Relaxed structures: In4GaAl2N7

One point defect at a time was put into In4GaAl2N7: Ga-on-In antisite (site 3 of 4); In vacancy (site 4 of 4). The perfect cell has 28 atoms. Its lattice was held, and the atoms relaxed.

In4GaAl2N7 (Cm), relaxed in HSE06:
{"group": "Cm", "cell": {"a": 14.637, "b": 3.335, "c": 8.218, "beta": 112.42}, "sites": [["Al", "2a", 0.004, 0, 0.0045], ["Al", "2a", 0.2097, 0.5, 0.1426], ["Ga", "2a", 0.3583, 0.5, 0.5722], ["In", "2a", 0.0701, 0.5, 0.7277], ["In", "2a", 0.1445, 0, 0.4167], ["In", "2a", 0.2927, 0, 0.8604], ["In", "2a", 0.4203, 0, 0.2811], ["N", "2a", 0.0718, 0.5, 0.9928], ["N", "2a", 0.1443, 0, 0.6746], ["N", "2a", 0.2265, 0.5, 0.3837], ["N", "2a", 0.2668, 0, 0.1034], ["N", "2a", 0.3747, 0.5, 0.8224], ["N", "2a", 0.4213, 0, 0.5413], ["N", "2a", 0.495, 0.5, 0.2266]]}

In4GaAl2N7 (Cm), relaxed in r2SCAN+rVV10:
{"group": "Cm", "cell": {"a": 14.635, "b": 3.325, "c": 8.231, "beta": 112.55}, "sites": [["Al", "2a", 0.0042, 0, 0.0043], ["Al", "2a", 0.2098, 0.5, 0.1425], ["Ga", "2a", 0.358, 0.5, 0.5722], ["In", "2a", 0.0699, 0.5, 0.7284], ["In", "2a", 0.1444, 0, 0.4168], ["In", "2a", 0.293, 0, 0.8608], ["In", "2a", 0.4202, 0, 0.2817], ["N", "2a", 0.0719, 0.5, 0.9938], ["N", "2a", 0.1443, 0, 0.6744], ["N", "2a", 0.227, 0.5, 0.3831], ["N", "2a", 0.2663, 0, 0.1031], ["N", "2a", 0.3754, 0.5, 0.8218], ["N", "2a", 0.4209, 0, 0.5416], ["N", "2a", 0.4947, 0.5, 0.2253]]}

A neutral Ga-on-In antisite (site 3 of 4) in In4GaAl2N7 (Cm), 28-atom cell, relaxed in HSE06:
28
Lattice="0 -6.6691 0 7.3187 -1.6673 -0.0251 4.2109 1.6673 7.5825" pbc="T T T"
Al 7.265 -5.011 -0.019
N 6.241 -3.335 0.039
Al 7.256 -1.658 -0.022
N 6.185 -6.669 0.184
In 2.648 -5.02 1.061
In 2.642 -1.65 1.051
N 1.299 0 1.347
N 1.331 -3.336 1.356
Ga 5.441 -6.669 2.077
In 5.448 -3.335 2.053
N 4.3 -5.107 2.432
N 4.296 -1.562 2.428
Ga 8.04 -5.015 3.215
Ga 8.027 -1.654 3.205
N 6.932 -6.666 3.379
N 7.041 -3.338 3.467
In 3.412 -5.017 4.388
In 3.392 -1.652 4.381
N 9.422 -5.012 4.639
N 9.392 -1.656 4.624
In 6.24 -3.333 5.448
In 6.213 -0.001 5.419
N 4.962 -4.99 5.879
N 4.953 -1.679 5.873
Al 8.911 -5.003 6.503
Al 8.905 -1.665 6.467
N 7.931 0 6.749
N 7.95 -3.333 6.769

A neutral Ga-on-In antisite (site 3 of 4) in In4GaAl2N7 (Cm), 28-atom cell, relaxed in PBEsol:
28
Lattice="0 -6.6657 0 7.3201 -1.6664 -0.0295 4.2072 1.6664 7.5949" pbc="T T T"
Al 7.262 -5.009 -0.019
N 6.243 -3.333 0.033
Al 7.253 -1.656 -0.023
N 6.186 -6.665 0.183
In 2.641 -1.65 1.05
In 2.647 -5.017 1.06
N 1.326 -3.334 1.362
N 1.294 0 1.354
Ga 5.445 -6.665 2.075
In 5.448 -3.333 2.052
N 4.302 -5.109 2.434
N 4.298 -1.557 2.429
Ga 8.044 -5.014 3.217
Ga 8.03 -1.652 3.206
N 6.934 -6.663 3.378
N 7.045 -3.337 3.467
In 3.414 -5.014 4.391
In 3.393 -1.651 4.384
N 9.417 -5.01 4.644
N 9.386 -1.654 4.628
In 6.211 -0.002 5.421
In 6.238 -3.331 5.451
N 4.959 -4.987 5.893
N 4.948 -1.678 5.886
Al 8.906 -5.001 6.512
Al 8.9 -1.664 6.476
N 7.949 -3.332 6.778
N 7.93 0 6.757

A neutral Ga-on-In antisite (site 3 of 4) in In4GaAl2N7 (Cm), 28-atom cell, relaxed in r2SCAN:
28
Lattice="0 -6.6629 0 7.3311 -1.6657 -0.0358 4.2071 1.6657 7.6032" pbc="T T T"
Al 7.274 -5.007 -0.027
N 6.252 -3.332 0.025
Al 7.265 -1.656 -0.031
N 6.195 -6.663 0.175
In 2.644 -1.649 1.048
In 2.65 -5.015 1.058
N 1.321 -3.332 1.363
N 1.289 0 1.354
In 5.458 -3.332 2.048
Ga 5.452 -6.663 2.072
N 4.308 -5.108 2.434
N 4.304 -1.555 2.43
Ga 8.052 -5.012 3.215
Ga 8.039 -1.652 3.204
N 6.941 -6.66 3.376
N 7.053 -3.335 3.468
In 3.415 -5.012 4.394
In 3.394 -1.65 4.387
N 9.425 -5.008 4.647
N 9.393 -1.653 4.63
In 6.217 -0.002 5.425
In 6.245 -3.33 5.455
N 4.959 -4.985 5.904
N 4.949 -1.678 5.897
Al 8.916 -4.999 6.514
Al 8.911 -1.663 6.477
N 7.96 -3.33 6.782
N 7.941 0 6.761

A neutral Ga-on-In antisite (site 3 of 4) in In4GaAl2N7 (Cm), 28-atom cell, relaxed in r2SCAN+rVV10:
28
Lattice="0 -6.6505 0 7.3174 -1.6626 -0.0362 4.1987 1.6626 7.5811" pbc="T T T"
Al 7.259 -4.998 -0.027
N 6.241 -3.325 0.024
Al 7.251 -1.653 -0.031
N 6.184 -6.65 0.174
In 2.638 -1.646 1.045
In 2.644 -5.006 1.056
N 1.318 -3.326 1.359
N 1.286 0 1.351
In 5.446 -3.326 2.042
Ga 5.442 -6.65 2.065
N 4.3 -5.099 2.427
N 4.296 -1.552 2.422
Ga 8.037 -5.003 3.206
Ga 8.023 -1.649 3.195
N 6.928 -6.648 3.365
N 7.041 -3.329 3.456
In 3.409 -5.003 4.382
In 3.387 -1.647 4.375
N 9.406 -4.999 4.632
N 9.375 -1.65 4.616
In 6.233 -3.323 5.438
In 6.206 -0.002 5.407
N 4.951 -4.976 5.886
N 4.94 -1.675 5.879
Al 8.899 -4.99 6.496
Al 8.893 -1.66 6.458
N 7.926 0 6.742
N 7.945 -3.324 6.763

A neutral In vacancy (site 4 of 4) in In4GaAl2N7 (Cm), 28-atom cell, spin-polarized, relaxed in HSE06:
27
Lattice="0 -6.6691 0 7.3187 -1.6673 -0.0251 4.2109 1.6673 7.5825" pbc="T T T"
N 6.266 -6.681 0.037
N 6.248 -3.319 0.046
In 2.676 -1.674 1.068
N 1.128 -3.152 1.411
N 1.145 -0.181 1.403
In 5.427 -6.634 2.05
In 5.428 -3.371 2.074
N 4.178 -5.004 2.337
N 4.229 -1.667 2.475
Ga 8.042 -5.007 3.3
Ga 8.048 -1.662 3.292
N 7.045 -6.674 3.481
N 7.032 -3.329 3.53
In 3.428 -5.002 4.268
In 3.404 -1.668 4.416
N 9.44 -5.018 4.646
N 9.442 -1.652 4.647
In 6.236 0.007 5.45
In 6.226 -3.339 5.539
N 4.97 -5.007 5.85
N 4.987 -1.66 5.883
Al 8.967 -5.059 6.469
Al 8.959 -1.611 6.468
N 8.105 -3.336 6.587
N 7.953 0.001 6.783
Al 11.455 -6.669 7.493
Al 11.434 -3.331 7.505

A neutral In vacancy (site 4 of 4) in In4GaAl2N7 (Cm), 28-atom cell, spin-polarized, relaxed in PBEsol:
27
Lattice="0 -6.6657 0 7.3201 -1.6664 -0.0295 4.2072 1.6664 7.5949" pbc="T T T"
N 6.262 -6.678 0.017
N 6.235 -3.319 0.017
In 2.631 -1.676 1.047
N 1.147 -3.182 1.402
N 1.164 -0.152 1.392
In 5.453 -6.676 2.018
In 5.47 -3.319 2.043
N 4.306 -4.996 2.476
N 4.208 -1.667 2.459
Ga 8.058 -1.667 3.242
Ga 8.047 -4.999 3.251
N 7.043 -6.67 3.468
N 7.02 -3.329 3.541
In 3.394 -4.996 4.351
In 3.401 -1.67 4.416
N 9.414 -5.007 4.641
N 9.416 -1.659 4.639
In 6.237 0.002 5.442
In 6.248 -3.334 5.581
N 4.964 -5.005 5.853
N 4.974 -1.659 5.881
Al 8.924 -5.027 6.484
Al 8.912 -1.64 6.479
N 8.074 -3.336 6.652
N 7.943 0.001 6.781
Al 11.452 -3.328 7.528
Al 11.469 -0.003 7.518

A neutral In vacancy (site 4 of 4) in In4GaAl2N7 (Cm), 28-atom cell, spin-polarized, relaxed in r2SCAN:
27
Lattice="0 -6.6629 0 7.3311 -1.6657 -0.0358 4.2071 1.6657 7.6032" pbc="T T T"
N 6.278 -6.674 0.02
N 6.263 -3.317 0.028
In 2.665 -1.673 1.062
N 1.133 -3.164 1.416
N 1.148 -0.166 1.406
In 5.44 -6.64 2.034
In 5.443 -3.356 2.058
N 4.193 -4.999 2.359
N 4.226 -1.665 2.477
Ga 8.056 -5.002 3.285
Ga 8.06 -1.661 3.276
N 7.051 -6.666 3.477
N 7.037 -3.328 3.529
In 3.414 -4.996 4.293
In 3.404 -1.667 4.426
N 9.435 -5.011 4.653
N 9.436 -1.653 4.653
In 6.244 0.006 5.455
In 6.243 -3.335 5.56
N 4.965 -5.002 5.863
N 4.985 -1.658 5.902
Al 8.962 -5.043 6.484
Al 8.954 -1.619 6.482
N 8.107 -3.332 6.624
N 7.963 0.001 6.796
Al 11.472 -6.66 7.507
Al 11.455 -3.332 7.521

A neutral In vacancy (site 4 of 4) in In4GaAl2N7 (Cm), 28-atom cell, spin-polarized, relaxed in r2SCAN+rVV10:
27
Lattice="0 -6.6505 0 7.3174 -1.6626 -0.0362 4.1987 1.6626 7.5811" pbc="T T T"
N 6.268 -6.662 0.02
N 6.256 -3.311 0.029
In 2.661 -1.67 1.061
N 1.139 -3.164 1.413
N 1.153 -0.16 1.399
In 5.426 -6.625 2.027
In 5.431 -3.351 2.052
N 4.167 -4.989 2.334
N 4.221 -1.662 2.473
Ga 8.043 -4.994 3.274
Ga 8.044 -1.658 3.263
N 7.036 -6.653 3.464
N 7.023 -3.323 3.517
In 3.404 -4.987 4.275
In 3.397 -1.664 4.417
N 9.416 -5.001 4.641
N 9.415 -1.65 4.64
In 6.233 0.006 5.438
In 6.233 -3.33 5.546
N 4.953 -4.993 5.838
N 4.978 -1.655 5.884
Al 8.943 -5.034 6.469
Al 8.936 -1.616 6.468
N 8.089 -3.326 6.616
N 7.948 0.001 6.778
Al 11.453 -6.646 7.483
Al 11.437 -3.327 7.501
